Relaxed structures: La6GeTe5

Films of La6GeTe5 with (010) faces were cut to different thicknesses. Each has the bulk's composition, and bare surfaces. Indices refer to the conventional cell of the ordered crystal (C2/m). On the cubic axes of the simpler crystal in which Ge and Te aren't told apart, (010) is of the type {110}. The in-plane lattice was held at the bulk's, and all atoms relaxed.

La6GeTe5 (C2/m), relaxed in PBEsol:
{"group": "C2/m", "cell": {"a": 7.797, "b": 13.49, "c": 7.795, "beta": 109.44}, "sites": [["Ge", "2a", 0, 0, 0], ["La", "4i", 0.2351, 0, 0.7574], ["La", "8j", 0.2374, 0.1587, 0.238], ["Te", "2d", 0, 0.5, 0.5], ["Te", "4g", 0, 0.3346, 0], ["Te", "4h", 0, 0.1729, 0.5]]}

The (010) surface of La6GeTe5 (C2/m), 6.7 Å film, relaxed in r2SCAN:
12
Lattice="7.9257 0.0004 0 -2.6387 7.4736 0 0 0 17.6656" pbc="T T F"
Te 0 0 6.458
Te 2.644 3.737 6.458
La 5.36 1.976 6.832
La -0.073 5.498 6.832
Te 3.963 0 8.833
La 1.234 1.93 8.833
Ge -1.319 3.737 8.833
La 4.053 5.544 8.833
La 5.36 1.976 10.834
La -0.073 5.498 10.834
Te 0 0 11.207
Te 2.644 3.737 11.207

The (010) surface of La6GeTe5 (C2/m), 6.7 Å film, relaxed in PBEsol:
12
Lattice="7.7952 0.0009 0 -2.5947 7.3526 0 0 0 17.6656" pbc="T T F"
Te 0 0 6.485
Te 2.6 3.677 6.485
La 5.262 1.929 6.844
La -0.061 5.424 6.844
Te 3.898 0 8.833
La 1.229 1.889 8.833
Ge -1.297 3.676 8.833
La 3.971 5.465 8.833
La 5.262 1.929 10.822
La -0.061 5.424 10.822
Te 0 0 11.181
Te 2.6 3.677 11.181

The (010) surface of La6GeTe5 (C2/m), 13.5 Å film, relaxed in r2SCAN:
24
Lattice="7.9253 0.0003 0 -2.6387 7.474 0 0 0 24.4116" pbc="T T F"
Te 0 0 6.38
Te 2.643 3.737 6.367
La 5.368 1.983 6.818
La -0.081 5.491 6.818
La 1.22 1.956 8.714
La 4.067 5.518 8.714
Te 3.963 0 8.795
Ge -1.319 3.737 8.808
Te 0 0 11.033
La 5.347 1.97 10.962
La -0.061 5.505 10.962
Te 2.643 3.737 11.107
Te 3.963 0 13.304
Te -1.319 3.737 13.378
La 1.259 1.768 13.45
La 4.028 5.707 13.45
Ge 0 0 15.603
Te 2.643 3.737 15.616
La 5.386 1.781 15.698
La -0.099 5.693 15.698
La 1.238 1.754 17.593
La 4.048 5.72 17.593
Te 3.963 0 18.045
Te -1.319 3.737 18.032

The (010) surface of La6GeTe5 (C2/m), 13.5 Å film, relaxed in PBEsol:
24
Lattice="7.7952 0.0009 0 -2.5947 7.3526 0 0 0 24.4116" pbc="T T F"
Te 2.6 3.677 6.449
Te 0 0 6.47
La 5.271 1.941 6.893
La -0.071 5.413 6.893
La 1.22 1.915 8.782
La 3.981 5.439 8.782
Te 3.898 0 8.86
Ge -1.297 3.676 8.864
Te 0 0 11.045
La 5.25 1.922 11.014
La -0.05 5.431 11.014
Te 2.6 3.677 11.123
Te 3.898 0 13.289
La 1.247 1.755 13.398
Te -1.297 3.676 13.366
La 3.953 5.599 13.398
Ge 0 0 15.547
La 5.278 1.762 15.63
Te 2.6 3.677 15.552
La -0.078 5.591 15.63
La 1.227 1.736 17.519
La 3.974 5.617 17.519
Te -1.297 3.676 17.942
Te 3.898 0 17.963

The (010) surface of La6GeTe5 (C2/m), 20.2 Å film, relaxed in r2SCAN:
36
Lattice="7.9253 0.0003 0 -2.6387 7.474 0 0 0 31.1576" pbc="T T F"
Te 0 0 6.331
Te 2.643 3.737 6.315
La 5.369 1.985 6.766
La -0.083 5.489 6.766
Te 3.963 0 8.732
La 1.22 1.958 8.661
La 4.066 5.517 8.661
Ge -1.319 3.737 8.75
La 5.348 1.969 10.902
La -0.061 5.505 10.902
Te 0 0 10.984
Te 2.643 3.737 11.07
Te 3.963 0 13.229
Te -1.319 3.737 13.313
La 1.252 1.763 13.412
La 4.034 5.712 13.412
Ge 0 0 15.579
La 5.408 1.747 15.579
Te 2.643 3.737 15.579
La -0.121 5.728 15.579
La 1.252 1.763 17.746
La 4.034 5.712 17.746
Te -1.319 3.737 17.844
Te 3.963 0 17.929
Te 2.643 3.737 20.087
Te 0 0 20.174
La 5.348 1.969 20.256
La -0.061 5.505 20.256
Te 3.963 0 22.426
Ge -1.319 3.737 22.407
La 1.22 1.958 22.496
La 4.066 5.517 22.496
La 5.369 1.985 24.391
La -0.083 5.489 24.391
Te 0 0 24.826
Te 2.643 3.737 24.843

The (010) surface of La6GeTe5 (C2/m), 20.2 Å film, relaxed in PBEsol:
36
Lattice="7.7952 0.0009 0 -2.5947 7.3526 0 0 0 31.1576" pbc="T T F"
Te 0 0 6.476
Te 2.6 3.677 6.453
La 5.272 1.94 6.892
La -0.071 5.413 6.892
La 1.22 1.915 8.785
La 3.98 5.438 8.785
Te 3.898 0 8.852
Ge -1.297 3.676 8.86
La 5.251 1.922 11
La -0.05 5.432 11
Te 0 0 11.056
Te 2.6 3.677 11.145
Te 3.898 0 13.266
La 1.241 1.748 13.429
Te -1.297 3.676 13.354
La 3.959 5.606 13.429
Ge 0 0 15.579
La 5.293 1.732 15.579
Te 2.6 3.677 15.579
La -0.093 5.622 15.579
La 1.241 1.748 17.729
La 3.959 5.606 17.729
Te -1.297 3.676 17.804
Te 3.898 0 17.891
Te 2.6 3.677 20.013
Te 0 0 20.101
La 5.251 1.922 20.157
La -0.05 5.432 20.157
Te 3.898 0 22.305
Ge -1.297 3.676 22.297
La 1.22 1.915 22.373
La 3.98 5.438 22.373
La 5.272 1.94 24.266
La -0.071 5.413 24.266
Te 0 0 24.682
Te 2.6 3.677 24.704
